Relaxed structures from a DFT study of interstitial F in WO3 (P21/c)

They can include metastable forms and reference structures, such as a clean host or a free molecule. Learned potentials proposed many of the starting structures, and made any amorphous part.

A periodic cell (FO120W40, charge -1), relaxed in r2SCAN:
161
Lattice="5.0934 -10.3897 7.7434 -10.3788 -5.1948 -7.7494 5.4774 -10.3897 -7.7316" pbc="T T T"
W -3.64 -14.401 -13.833
O -3.661 -14.593 -11.686
O -1.03 -16.6 -11.565
O -6.342 -11.391 -11.572
W -3.778 -14.214 -9.972
O -5.304 -13.22 -9.981
O -0.009 -18.418 -9.9
O -2.605 -18.008 -9.925
W 1.536 -14.211 -9.942
O -0.004 -13.235 -9.905
O -2.617 -12.822 -9.847
O -4.821 -15.857 -9.539
W -1.075 -22.006 -9.398
O -2.23 -20.605 -9.413
W -1.081 -16.8 -9.412
O 0.459 -15.826 -9.444
O -2.233 -15.406 -9.447
W -6.36 -11.612 -9.416
W -1.068 -11.628 -9.371
O -4.822 -10.634 -9.436
O -7.506 -10.205 -9.434
O -2.219 -10.221 -9.424
O -3.977 -14.114 -7.871
O 1.479 -19.172 -7.769
O 1.532 -14.031 -7.816
O -3.753 -8.838 -7.767
O -1.12 -22.414 -7.687
O -1.145 -17.197 -7.698
O -6.419 -12.026 -7.709
O -1.062 -11.998 -7.668
O 4.196 -12.011 -7.697
O -6.415 -6.813 -7.707
W 1.417 -19.589 -6.058
O -2.684 -15.737 -6.058
O -0.067 -15.379 -6.071
W -3.891 -14.377 -6.134
W 1.451 -14.378 -6.093
O -7.971 -5.406 -6.07
O 2.582 -20.978 -6.025
O -0.099 -20.582 -6.034
O 2.597 -15.793 -6.018
O 5.192 -15.38 -6.037
O -2.592 -13.004 -5.96
O -2.602 -10.572 -5.972
O 2.601 -10.616 -6.038
O -0.086 -10.277 -5.96
O -5.34 -10.234 -6.025
O 5.201 -10.189 -6.032
W 1.38 -9.255 -6.049
W -3.789 -9.25 -6.05
O -5.376 -5.006 -6.047
O 0.536 -12.683 -5.703
O 2.96 -23.58 -5.588
O 0.357 -23.182 -5.566
O -2.343 -18.358 -5.573
O 0.339 -17.974 -5.566
O 3.028 -13.232 -5.587
O -5.049 -12.855 -5.55
O -7.605 -8.005 -5.582
O 2.949 -8.012 -5.567
O -4.925 -7.62 -5.576
O 0.35 -7.621 -5.555
W -1.184 -22.218 -5.536
O 2.944 -18.382 -5.535
W -1.177 -16.963 -5.544
W 4.102 -16.989 -5.511
O 5.674 -12.771 -5.546
W -6.494 -11.77 -5.532
W 4.117 -11.789 -5.535
O -2.333 -7.977 -5.526
W -6.431 -6.622 -5.545
W -1.163 -6.597 -5.523
W -1.148 -11.997 -5.39
F -1.151 -13.615 -4.319
O -3.841 -14.548 -3.95
O 1.39 -19.803 -3.898
O 1.387 -14.556 -3.918
O 6.689 -14.631 -3.909
O -3.886 -9.423 -3.897
O 1.416 -9.428 -3.897
O -3.885 -4.224 -3.923
O 4.038 -21.809 -3.805
O -1.227 -16.588 -3.828
O 4.066 -16.582 -3.8
O -6.555 -11.373 -3.819
O 4.03 -11.406 -3.824
O -1.24 -11.26 -3.78
O -1.199 -6.18 -3.815
W 1.349 -19.412 -2.182
W 6.613 -19.414 -2.181
O 5.088 -18.417 -2.163
O -2.789 -18.006 -2.19
O 2.496 -18.008 -2.16
W -3.927 -14.188 -2.235
W 1.332 -14.202 -2.197
W 6.625 -14.216 -2.202
O -5.469 -13.209 -2.203
O 5.088 -13.242 -2.178
O -2.784 -12.782 -2.15
O 2.505 -12.809 -2.155
W -3.951 -9.005 -2.189
W 1.343 -9.014 -2.189
O -0.192 -8.025 -2.178
O -2.796 -7.604 -2.178
O 2.484 -7.607 -2.162
W 1.339 -3.824 -2.208
O -0.189 -2.833 -2.197
O -2.793 -2.419 -2.172
O -0.183 -18.418 -2.148
O 7.774 -18.014 -2.129
O -0.156 -13.177 -2.084
O -5.011 -15.809 -1.756
O 5.562 -21.029 -1.717
O 8.157 -20.602 -1.666
W -1.268 -16.807 -1.676
O 0.265 -15.813 -1.714
O 5.556 -15.824 -1.67
O -2.418 -15.403 -1.712
O 2.867 -15.409 -1.693
W 4.015 -11.623 -1.667
O -5.022 -10.623 -1.697
O 0.274 -10.603 -1.661
O 2.879 -10.207 -1.678
W -1.259 -6.419 -1.661
O 0.276 -5.428 -1.68
O -2.407 -5.019 -1.714
W 4.021 -16.805 -1.649
W -1.269 -11.578 -1.644
O -2.425 -10.18 -1.642
O -3.993 -13.999 -0.072
O 1.283 -3.577 -0.057
O 6.524 -19.237 -0.023
O 1.315 -14.01 -0.041
O 6.58 -13.971 -0.04
O 1.292 -8.79 -0.041
O -1.332 -6.821 0.049
O 3.956 -17.217 0.062
O -1.329 -11.991 0.064
O 3.999 -12.006 0.052
O 2.407 -15.792 1.711
O 7.693 -15.783 1.684
O 5.012 -15.395 1.693
W 1.247 -14.395 1.672
W 6.537 -14.392 1.667
O 2.378 -10.607 1.692
O -0.299 -10.183 1.722
W 1.245 -9.195 1.671
O 2.396 -5.381 1.667
W 1.226 -3.978 1.655
O 4.962 -10.215 1.76
O 2.757 -13.197 2.165
O 0.162 -12.792 2.174
O 5.438 -12.809 2.21
W -1.362 -11.788 2.212
W 3.924 -11.797 2.218
O 2.705 -7.974 2.18
O 0.142 -7.598 2.176
O 6.502 -14.633 3.828
O 1.214 -9.412 3.836
O 3.829 -11.405 3.931
W 3.838 -11.603 6.066

A periodic cell (FO48W16, charge -1), relaxed in r2SCAN:
65
Lattice="0 -10.3897 0 10.5708 0 0.0118 5.0934 -5.1948 7.7434" pbc="T T T"
O 9.247 -6.874 0.034
O 4.019 -6.702 0.073
O 3.918 -1.627 0.053
O 9.296 -1.599 0.062
F 3.242 -9.071 0.459
W 1.613 -9.091 1.529
O 7.721 -10.547 1.693
O 5.048 -10.279 1.735
W 6.475 -9.15 1.692
O 2.424 -5.352 1.682
O 7.736 -5.405 1.667
O 10.32 -5.055 1.68
W 1.201 -3.94 1.672
W 6.744 -3.9 1.683
O 2.28 -10.765 1.818
O 10.418 -10.193 1.778
O 5.089 -4.981 1.764
O 8.086 -2.753 2.134
W 3.918 -11.833 2.227
W 9.316 -11.541 2.189
O 8.009 -7.995 2.199
O 10.727 -7.683 2.152
O 5.365 -7.637 2.211
W 9.265 -6.66 2.201
W 3.981 -6.372 2.226
O 2.77 -2.867 2.227
O 5.426 -2.442 2.206
O 10.711 -2.432 2.209
O 2.683 -7.819 2.349
O 6.477 -9.457 3.845
O 11.829 -9.392 3.828
O 6.56 -4.193 3.832
O 3.87 -11.372 3.93
O 9.147 -11.33 3.928
O 9.199 -6.222 3.911
O 11.751 -4.266 3.862
O 3.896 -6.059 3.952
O 4.859 -13.214 5.457
W 6.437 -9.024 5.546
W 11.733 -8.997 5.521
O 7.577 -7.626 5.534
W 6.411 -3.794 5.542
O 10.16 -13.214 5.581
O 12.839 -12.805 5.563
O 4.887 -8.024 5.56
O 10.183 -8.027 5.572
O 12.88 -7.584 5.561
W 11.71 -3.827 5.561
O 7.563 -12.792 5.654
O 10.643 -10.597 6.029
O 5.345 -5.416 6.017
O 7.911 -5.064 5.989
W 9.135 -11.602 6.094
W 14.397 -11.62 6.076
O 5.34 -10.618 6.083
O 7.936 -10.21 6.062
O 13.233 -10.224 6.066
W 9.098 -6.419 6.079
W 14.405 -6.414 6.086
O 10.607 -5.411 6.088
O 13.211 -5.018 6.1
O 6.089 -13.961 7.634
O 11.623 -13.959 7.722
O 11.711 -8.763 7.7
O 6.368 -8.745 7.702

A periodic cell (FO48W16, charge -1), relaxed in r2SCAN:
65
Lattice="0 -10.3897 0 10.5708 0 0.0118 5.0934 -5.1948 7.7434" pbc="T T T"
O 9.183 -6.83 0.072
O 4.224 -6.679 0.068
O 3.923 -1.626 0.053
O 9.569 -1.415 0.05
F 1.289 -7.16 0.428
W 1.257 -8.753 1.524
O 7.758 -10.56 1.658
O 5.034 -10.189 1.697
W 6.564 -9.203 1.677
O 2.49 -5.354 1.707
O 7.669 -5.338 1.733
O 10.34 -5.041 1.723
W 1.285 -4.019 1.681
W 6.559 -3.693 1.685
O 2.398 -10.497 1.792
O 8.097 -2.721 1.862
O 10.372 -10.125 2.009
O 2.899 -8.037 1.961
O 5.067 -4.973 1.973
O 5.418 -2.34 2.119
W 3.727 -11.622 2.202
W 9.386 -11.623 2.201
O 8.002 -7.974 2.24
W 4.073 -6.492 2.205
W 9.037 -6.465 2.223
O 2.742 -2.775 2.216
O 5.496 -7.615 2.277
O 10.582 -7.64 2.324
O 10.748 -2.432 2.255
O 11.985 -9.192 3.808
O 6.694 -3.965 3.817
O 9.011 -11.531 3.93
O 3.863 -11.356 3.94
O 6.518 -9.503 3.857
O 3.685 -6.348 3.919
O 9.109 -6.11 3.941
O 11.804 -4.29 3.864
O 12.869 -12.812 5.549
W 11.751 -8.997 5.525
O 10.188 -8.015 5.5
O 10.19 -13.264 5.58
O 4.917 -13.232 5.595
W 6.448 -9.042 5.553
O 4.887 -8.093 5.571
O 7.584 -7.634 5.558
O 5.39 -5.5 5.63
W 6.461 -3.832 5.562
W 11.746 -3.843 5.564
O 10.669 -10.627 5.81
O 12.871 -7.587 5.838
O 7.599 -12.835 5.857
W 14.449 -6.418 6.05
O 7.984 -5.047 6.013
W 9.156 -11.623 6.071
W 14.406 -11.627 6.104
O 5.353 -10.638 6.088
O 7.984 -10.234 6.081
O 13.237 -10.224 6.065
W 9.14 -6.44 6.081
O 10.672 -5.452 6.098
O 13.3 -4.999 6.085
O 6.152 -14.602 7.617
O 11.686 -13.96 7.71
O 11.477 -8.885 7.675
O 6.401 -8.796 7.712

A periodic cell (FO48W16, charge +1), relaxed in r2SCAN:
65
Lattice="0 -10.3897 0 10.5708 0 0.0118 5.0934 -5.1948 7.7434" pbc="T T T"
O 4.045 -1.723 0.04
O 3.985 -6.79 0.083
O 9.327 -1.66 0.066
O 5.113 -10.21 1.621
W 1.287 -9.145 1.644
O 10.37 -5.025 1.641
O 2.525 -10.536 1.676
O 7.8 -10.538 1.708
O 10.401 -10.212 1.683
W 6.59 -9.177 1.651
O 7.787 -5.343 1.681
O 5.093 -5.001 1.704
W 1.278 -3.987 1.656
W 6.559 -3.946 1.67
O 2.49 -5.339 1.754
O 10.771 -7.592 2.135
W 3.942 -11.759 2.219
W 9.272 -11.785 2.231
O 2.803 -7.964 2.227
O 8.088 -7.966 2.236
O 5.502 -7.596 2.178
W 3.974 -6.584 2.237
W 9.218 -6.565 2.217
O 2.813 -2.763 2.232
O 8.106 -2.775 2.219
O 5.503 -2.381 2.203
O 10.806 -2.401 2.192
O 11.863 -9.481 3.847
O 6.514 -9.442 3.831
O 9.258 -11.379 3.939
O 3.937 -11.306 3.928
O 3.945 -6.166 3.945
O 9.236 -6.166 3.922
O 6.588 -4.288 3.851
O 11.733 -4.225 3.88
O 13.503 -13.28 5.249
O 12.395 -12.334 5.358
O 7.672 -12.829 5.53
W 6.454 -9.063 5.543
W 11.857 -9.061 5.545
O 10.248 -8.071 5.534
O 12.925 -7.618 5.516
F 5.161 -13.118 5.554
O 4.964 -8.016 5.574
O 7.644 -7.63 5.559
W 6.716 -3.963 5.567
W 11.687 -3.881 5.592
O 10.108 -13.319 5.681
W 14.368 -11.593 6.05
O 7.97 -10.251 6.032
W 9.175 -11.631 6.109
O 5.34 -10.627 6.07
O 10.695 -10.619 6.089
W 9.215 -6.622 6.069
W 14.447 -6.408 6.109
O 10.655 -5.433 6.063
O 5.352 -5.335 6.067
O 8.051 -5.072 6.072
O 13.176 -5.139 6.136
O 13.348 -10.093 6.181
O 6.478 -13.968 7.673
O 11.813 -13.915 7.682
O 14.301 -12.087 7.721
O 6.469 -8.786 7.692
O 11.703 -8.739 7.704

A periodic cell (FO120W40, charge +2, atomic moments summing to 0.8 μB), relaxed in r2SCAN:
161
Lattice="5.0934 -10.3897 7.7434 -10.3788 -5.1948 -7.7494 5.4774 -10.3897 -7.7316" pbc="T T T"
W -3.699 -14.398 -13.789
O -3.716 -14.609 -11.645
O -1.042 -16.565 -11.547
O -6.303 -11.361 -11.542
O 0.016 -13.212 -9.996
O 0.012 -18.397 -9.924
O -2.605 -17.986 -9.901
W 1.46 -14.302 -9.933
W -3.774 -14.182 -9.938
O -5.29 -13.184 -9.914
O -2.604 -12.792 -9.947
W -1.064 -11.512 -9.754
O -2.198 -10.169 -9.455
W -1.03 -21.938 -9.377
O -2.193 -20.558 -9.411
W -1.145 -16.822 -9.399
O -4.812 -15.811 -9.414
O 0.454 -15.826 -9.435
O -2.22 -15.376 -9.415
W -6.323 -11.551 -9.377
O -4.784 -10.581 -9.396
O -7.474 -10.161 -9.416
O -1.099 -12.087 -7.875
O 1.494 -19.149 -7.785
O -3.845 -13.987 -7.792
O 1.479 -13.989 -7.78
O -3.816 -8.704 -7.801
O -1.103 -22.368 -7.675
O -1.148 -17.198 -7.688
O -6.394 -11.982 -7.676
O 4.122 -12.024 -7.659
O -6.411 -6.791 -7.693
O -2.688 -10.565 -6.211
O 2.604 -20.944 -6.058
W 1.437 -19.549 -6.075
W -3.885 -14.391 -6.078
W 1.439 -14.396 -6.067
W -1.167 -11.859 -6.103
W -3.841 -9.15 -6.099
O -0.081 -20.558 -6.025
O -2.714 -15.776 -6.041
O 2.586 -15.777 -6.019
O -0.104 -15.366 -6.042
O 5.199 -15.369 -6.015
O 2.586 -10.589 -5.981
O -5.356 -10.155 -6.032
O -0.104 -10.189 -5.993
O 5.167 -10.194 -6.013
W 1.449 -9.191 -6.019
O -7.982 -5.372 -6.033
O -5.379 -4.97 -6.039
O -2.311 -13.188 -5.693
O 2.966 -23.548 -5.567
O -2.325 -18.369 -5.552
O 0.354 -17.951 -5.556
O 0.332 -12.746 -5.624
O -7.61 -7.976 -5.56
O -2.311 -7.988 -5.556
O -4.921 -7.559 -5.56
O 0.367 -23.163 -5.534
W -1.16 -22.159 -5.509
O 2.963 -18.36 -5.541
W -1.179 -16.962 -5.516
W 4.136 -16.978 -5.498
O 2.944 -13.185 -5.528
O -4.902 -12.76 -5.544
O 5.644 -12.78 -5.522
W -6.431 -11.761 -5.502
W 4.113 -11.805 -5.477
O 2.967 -7.976 -5.543
O 0.37 -7.59 -5.523
W -6.458 -6.578 -5.526
W -1.147 -6.59 -5.503
O -1.618 -11.411 -4.052
O 4.042 -21.698 -3.87
O 1.402 -19.781 -3.901
O -3.874 -14.574 -3.897
O 1.375 -14.558 -3.9
O 6.684 -14.61 -3.883
O -3.842 -9.392 -3.924
O -3.876 -4.251 -3.915
O 4.067 -16.565 -3.788
O -1.24 -16.544 -3.811
O 4.06 -11.383 -3.774
O -6.479 -11.34 -3.795
O 1.449 -9.378 -3.822
O -1.21 -6.195 -3.794
O -0.512 -11.047 -3.422
W 1.307 -19.342 -2.203
W 6.67 -19.342 -2.16
O -0.21 -18.369 -2.206
O -2.796 -17.96 -2.163
O 2.499 -17.973 -2.168
W -4.083 -14.352 -2.166
W 1.359 -14.182 -2.186
W 6.604 -14.221 -2.175
O -5.475 -13.199 -2.172
W -3.931 -8.963 -2.217
O -2.769 -7.581 -2.162
W 1.348 -3.788 -2.184
O 5.113 -18.397 -2.131
O 7.802 -17.953 -2.132
O 5.103 -13.209 -2.141
O -0.17 -13.146 -2.138
O 2.519 -12.795 -2.147
W 1.396 -8.94 -2.117
O -0.176 -8.033 -2.106
O 2.504 -7.548 -2.14
O -0.189 -2.818 -2.143
O -2.819 -2.423 -2.135
O -2.831 -12.805 -2.026
O 5.564 -21.012 -1.735
W -1.279 -16.754 -1.653
O -5.041 -15.849 -1.728
O 0.258 -15.771 -1.69
O 5.563 -15.806 -1.665
O -2.424 -15.353 -1.664
O 2.865 -15.386 -1.677
W -1.448 -11.722 -1.675
O -4.961 -10.598 -1.68
O -2.363 -10.177 -1.692
O 0.292 -5.415 -1.676
O -2.398 -4.99 -1.68
O 8.164 -20.579 -1.635
W 4.016 -16.796 -1.642
W 4.031 -11.592 -1.615
O 2.881 -10.193 -1.618
W -1.243 -6.389 -1.631
F 0.366 -10.563 -1.338
O 6.582 -19.209 0.005
O -4.041 -14.005 -0.027
O 1.304 -13.965 -0.03
O 6.591 -13.98 -0.017
O 1.376 -8.699 0.019
O 1.313 -3.587 -0.027
O 3.967 -17.199 0.064
O -1.304 -12.001 0.078
O 3.98 -12.022 0.089
O -1.308 -6.791 0.078
O 2.405 -15.796 1.692
O 7.694 -15.774 1.726
O 5.008 -15.379 1.728
W 1.264 -14.406 1.67
W 6.538 -14.378 1.694
O 2.41 -10.58 1.719
O -0.254 -10.159 1.703
O 4.977 -10.181 1.737
W 1.279 -9.169 1.711
O 2.417 -5.381 1.724
W 1.254 -3.992 1.68
W -1.351 -11.798 2.058
O 2.758 -13.198 2.212
O 0.159 -12.768 2.187
O 5.452 -12.779 2.219
W 3.917 -11.803 2.245
O 2.8 -7.965 2.243
O 0.181 -7.572 2.228
O 6.504 -14.594 3.854
O 1.24 -9.383 3.866
O 3.839 -11.394 3.952
W 3.686 -11.703 6.096

A periodic cell (FO48W16, charge +2, atomic moments summing to 0.8 μB), relaxed in r2SCAN:
65
Lattice="0 -10.3897 0 10.5708 0 0.0118 5.0934 -5.1948 7.7434" pbc="T T T"
O 6.581 -8.772 0.008
O 9.2 -6.835 0.037
O 3.922 -1.63 0.025
O 4.298 -6.549 0.157
F 8.122 -2.916 1.269
W 1.318 -9.195 1.645
W 6.452 -4.085 1.644
O 2.363 -10.655 1.743
O 7.639 -10.653 1.692
O 4.965 -10.176 1.685
W 6.35 -9.019 1.732
O 2.842 -8.053 1.736
O 2.342 -5.41 1.706
O 7.662 -5.422 1.737
O 10.267 -4.984 1.671
W 11.641 -3.835 1.701
W 9.164 -1.165 1.744
O 10.247 -10.117 2.007
O 10.785 -7.571 2.082
W 3.711 -6.481 2.115
O 4.957 -4.99 2.118
O 5.546 -2.378 2.067
O 8.079 -8.071 2.204
W 9.209 -6.661 2.185
O 2.796 -2.854 2.174
O 10.697 -2.342 2.176
W 3.951 -1.465 2.177
O 5.424 -7.56 2.252
O 8.546 -12.552 3.434
O 6.5 -9.487 3.849
O 12.023 -9.118 3.815
O 11.73 -4.222 3.838
O 6.76 -3.912 3.775
O 3.929 -11.441 3.883
O 3.504 -6.518 3.9
O 9.189 -6.222 3.887
O 8.971 -11.425 3.972
O 4.924 -13.223 5.544
O 12.856 -12.815 5.542
W 11.735 -8.969 5.546
O 10.176 -8.022 5.53
O 7.561 -7.624 5.533
W 6.498 -3.746 5.506
W 6.615 -9.156 5.576
O 4.887 -8.084 5.639
O 5.357 -5.448 5.574
W 11.866 -3.929 5.568
O 10.162 -13.266 5.694
O 10.66 -10.661 5.673
W 3.972 -6.54 5.807
O 7.597 -12.752 5.901
O 13.221 -10.233 6.027
O 12.841 -7.612 5.992
O 7.92 -5.029 6.01
O 13.265 -5.039 5.98
W 9.299 -11.73 6.143
W 14.396 -11.609 6.076
O 5.353 -10.631 6.083
O 8.026 -10.218 6.054
W 9.107 -6.416 6.059
O 10.616 -5.423 6.078
O 6.178 -14.291 7.658
O 11.31 -9.17 7.658
O 6.369 -8.754 7.71
O 14.636 -6.48 7.721

A periodic cell (FO120W40, charge +2, atomic moments summing to 0.8 μB), relaxed in r2SCAN:
161
Lattice="5.0934 -10.3897 7.7434 -10.3788 -5.1948 -7.7494 5.4774 -10.3897 -7.7316" pbc="T T T"
W -3.585 -14.409 -13.803
O -3.676 -14.62 -11.653
O -0.961 -16.587 -11.57
O -6.348 -11.448 -11.576
O 0.036 -18.389 -9.919
O -2.554 -17.966 -9.942
W -3.746 -14.206 -9.945
W 1.551 -14.196 -9.934
O -5.275 -13.23 -9.911
O 0.036 -13.211 -9.912
O -2.584 -12.809 -9.901
O -4.821 -10.649 -9.517
W -1.043 -21.981 -9.407
O -2.205 -20.587 -9.436
W -1.033 -16.773 -9.394
O -4.809 -15.809 -9.415
O 0.508 -15.8 -9.397
O -2.189 -15.389 -9.436
W -6.357 -11.609 -9.416
W -1.071 -11.601 -9.385
O -7.494 -10.197 -9.447
O -2.221 -10.206 -9.412
O 1.465 -19.192 -7.754
O -3.793 -13.979 -7.775
O 1.535 -13.94 -7.755
O -3.949 -8.916 -7.836
O -1.064 -22.365 -7.691
O -1.114 -17.178 -7.685
O -6.41 -11.981 -7.693
O -1.112 -12.018 -7.677
O 4.151 -12.002 -7.669
O -6.377 -6.836 -7.694
W -3.954 -14.265 -6.053
W -3.903 -9.274 -6.113
W 1.349 -9.142 -6.055
F -2.21 -8.172 -6.115
W -1.084 -6.374 -6.051
O -5.324 -5.015 -6.059
O 2.57 -20.967 -5.969
O -0.105 -20.566 -6
W 1.294 -19.448 -6.026
O -2.713 -15.795 -6.008
O 2.619 -15.784 -6.047
O 5.21 -15.371 -6.034
O -0.057 -15.33 -6.02
W 1.56 -14.329 -6.048
O -2.747 -10.665 -6.035
O 2.578 -10.578 -5.981
O -5.421 -10.193 -5.977
O -0.112 -10.205 -6.026
O 5.221 -10.179 -6.028
O -7.934 -5.427 -6.046
O 0.399 -23.184 -5.562
O -2.217 -18.396 -5.554
O 0.371 -17.92 -5.579
W 4.164 -17.04 -5.558
W -1.2 -16.731 -5.556
O -2.308 -13.242 -5.555
O -4.947 -12.754 -5.601
O 5.649 -12.752 -5.573
O -7.548 -8.02 -5.567
O 2.975 -8.034 -5.597
O -4.828 -7.595 -5.581
O 0.345 -7.558 -5.597
O 2.998 -23.611 -5.537
W -1.152 -22.246 -5.539
W 3.958 -22.066 -5.53
O 2.994 -18.388 -5.515
O 3 -13.18 -5.528
O 0.373 -12.781 -5.525
W -6.603 -11.755 -5.548
W -1.172 -11.828 -5.515
W 4.086 -11.668 -5.524
W -6.386 -6.632 -5.54
O -1.778 -7.036 -4.241
O 1.42 -19.776 -3.915
O -3.89 -14.594 -3.913
O 1.424 -14.609 -3.891
O 6.7 -14.577 -3.903
O 1.369 -9.371 -3.898
O -3.728 -9.261 -3.944
O -3.844 -4.243 -3.909
O 4.046 -21.777 -3.804
O -1.212 -16.501 -3.825
O 4.054 -16.505 -3.814
O -6.566 -11.419 -3.828
O -1.253 -11.396 -3.812
O 4.084 -11.352 -3.804
O -1.158 -5.997 -3.704
W 1.34 -19.397 -2.198
W 6.642 -19.404 -2.195
O -0.181 -18.389 -2.213
O 5.123 -18.399 -2.246
O -2.764 -17.987 -2.204
W -3.937 -14.211 -2.197
W 1.331 -14.174 -2.189
W 6.677 -14.157 -2.197
O -5.457 -13.211 -2.164
O -0.186 -13.198 -2.17
O -2.782 -12.805 -2.15
O 2.517 -12.8 -2.165
W -3.905 -8.967 -2.21
W 1.332 -9.006 -2.181
W 1.376 -3.796 -2.216
O -0.16 -2.829 -2.162
O -2.754 -2.425 -2.178
O 2.504 -18 -2.137
O 7.797 -18.009 -2.12
O 5.132 -13.196 -2.145
O -0.186 -7.968 -2.131
O 2.498 -7.619 -2.139
O -2.766 -7.562 -2.013
W 4.057 -16.735 -1.901
O -4.997 -10.592 -1.79
O 5.556 -21.004 -1.698
O 8.174 -20.604 -1.674
W -1.234 -16.793 -1.652
O -4.996 -15.814 -1.684
O 0.295 -15.799 -1.673
O 5.577 -15.789 -1.714
O -2.398 -15.407 -1.683
O 2.901 -15.388 -1.687
W -1.283 -11.593 -1.651
O 0.257 -10.605 -1.696
O -2.415 -10.186 -1.677
O 2.869 -10.21 -1.676
W 4.034 -11.599 -1.633
O 0.295 -5.404 -1.618
O -2.376 -4.999 -1.586
W -1.224 -6.386 -1.525
O 4.061 -17.224 -0.065
O 6.539 -19.203 -0.035
O -3.941 -14.002 -0.034
O 1.324 -13.965 -0.031
O 6.712 -13.926 -0.034
O 1.293 -8.807 -0.008
O 1.333 -3.566 -0.032
O -1.333 -11.987 0.063
O 3.982 -12.024 0.071
O -1.257 -6.863 0.175
O 5.078 -15.325 1.6
O 2.456 -15.808 1.676
O 7.715 -15.812 1.677
W 6.771 -14.281 1.685
W 1.153 -14.235 1.699
O 2.411 -10.661 1.682
O -0.278 -10.199 1.729
O 5.005 -10.196 1.705
W 1.278 -9.274 1.689
O 2.365 -5.408 1.732
W 1.188 -3.899 1.682
O 0.172 -12.771 2.144
O 2.824 -13.247 2.198
O 5.517 -12.788 2.189
W 3.976 -11.845 2.221
O 2.787 -8.061 2.186
O 0.205 -7.596 2.258
O 6.502 -14.621 3.819
O 1.263 -9.442 3.83
O 3.9 -11.409 3.921
W 3.845 -11.605 6.095

A periodic cell (FO48W16, charge +3), relaxed in HSE06:
65
Lattice="0 -10.3897 0 10.5708 0 0.0118 5.0934 -5.1948 7.7434" pbc="T T T"
O 1.395 -8.893 0.009
O 4.02 -6.679 0.038
O 9.233 -6.53 0.065
O 9.316 -1.465 0.109
O 3.898 -1.331 0.092
F 10.153 -9.955 1.727
W 6.36 -9.061 1.697
W 1.323 -8.844 1.737
O 2.341 -5.468 1.716
W 1.266 -4.006 1.672
W 6.553 -3.899 1.69
O 7.595 -10.549 1.781
O 4.886 -10.07 1.79
O 7.634 -5.347 1.816
O 4.962 -4.856 1.752
O 10.264 -4.828 1.834
O 2.005 -10.811 1.94
O 10.782 -7.444 1.985
O 2.919 -2.893 2.022
W 8.996 -11.621 2.129
O 2.877 -8.029 2.076
O 8.074 -7.954 2.059
O 5.481 -7.45 2.111
O 8.145 -2.787 2.127
O 5.563 -2.259 2.079
O 10.985 -2.039 2.091
W 9.1 -6.516 2.168
W 3.973 -6.387 2.159
W 3.964 -1.448 2.161
O 11.773 -11.565 2.843
O 9.168 -11.397 3.836
O 6.501 -9.239 3.801
O 11.671 -9.133 3.787
O 6.415 -4.014 3.801
O 11.852 -4.033 3.797
O 3.861 -11.503 3.863
O 9.159 -6.288 3.883
O 3.866 -6.201 3.868
W 6.419 -14.092 5.524
W 6.574 -9.031 5.537
W 11.697 -8.889 5.532
W 11.856 -3.836 5.538
O 10.242 -13.138 5.62
O 7.608 -12.763 5.617
O 7.612 -7.576 5.649
O 12.893 -7.567 5.648
O 4.917 -13.108 5.708
O 12.899 -12.784 5.69
O 4.943 -7.926 5.666
O 10.189 -7.913 5.73
O 5.281 -10.488 5.927
O 7.918 -10.228 5.917
O 13.158 -10.174 5.894
O 10.568 -5.306 5.95
O 7.887 -4.982 5.903
O 10.592 -10.493 5.976
O 5.298 -5.3 5.988
O 13.191 -5.043 5.968
W 9.233 -11.656 6.051
W 14.375 -11.493 6.073
W 14.514 -6.455 6.098
W 9.084 -6.301 6.088
O 11.61 -14.047 7.733
O 6.383 -8.871 7.713
O 11.72 -8.827 7.731

A periodic cell (FO48W16, charge +2, net moment 1 μB), relaxed in HSE06:
65
Lattice="0 -10.3897 0 10.5708 0 0.0118 5.0934 -5.1948 7.7434" pbc="T T T"
O 9.138 -1.46 0.019
O 6.695 -3.45 0.148
W 1.253 -9.189 1.478
O 2.391 -10.539 1.578
O 10.326 -10.116 1.553
W 6.468 -9.101 1.618
O 10.301 -4.954 1.624
W 1.173 -3.892 1.612
O 5.005 -10.162 1.667
O 7.685 -5.303 1.741
O 5.018 -4.947 1.673
O 7.705 -10.49 1.811
F 10.788 -7.404 1.756
O 2.431 -5.293 1.798
O 5.4 -7.529 1.951
W 6.389 -3.9 1.967
O 10.72 -2.32 1.98
O 2.713 -7.999 2.125
O 8.059 -7.923 2.05
W 3.792 -6.57 2.148
W 9.045 -6.442 2.076
O 2.769 -2.702 2.1
W 3.871 -11.704 2.161
W 9.133 -11.712 2.189
O 5.445 -2.323 2.202
O 8.058 -2.733 2.286
O 11.36 -8.745 3.48
O 6.404 -9.21 3.768
O 9.251 -6.287 3.791
O 6.44 -4.239 3.804
O 11.679 -4.039 3.77
O 3.806 -11.318 3.853
O 9.318 -11.322 3.88
O 3.909 -6.268 3.858
O 11.715 -9.768 4.175
O 7.637 -12.8 5.423
O 4.969 -13.177 5.511
O 12.895 -12.763 5.537
W 6.434 -8.928 5.484
O 7.634 -7.577 5.545
W 11.715 -3.735 5.484
O 10.207 -13.111 5.643
O 4.926 -7.921 5.648
O 12.885 -7.613 5.611
W 6.657 -3.862 5.596
O 10.266 -8.052 5.685
O 5.307 -10.537 5.935
O 7.905 -10.201 5.862
O 10.598 -5.361 5.926
O 7.966 -5.04 5.88
O 13.193 -4.997 5.863
W 3.981 -11.747 5.983
W 9.278 -6.568 6.017
W 9.132 -11.516 6.072
O 13.232 -10.21 6.118
W 11.931 -9.007 6.119
W 14.417 -6.319 6.06
O 5.321 -5.312 6.063
O 10.591 -10.524 6.307
O 6.464 -13.867 7.536
O 11.711 -14.06 7.647
O 6.458 -8.83 7.649
O 14.362 -11.969 7.713
O 8.848 -11.922 7.744
O 9.113 -6.735 7.742
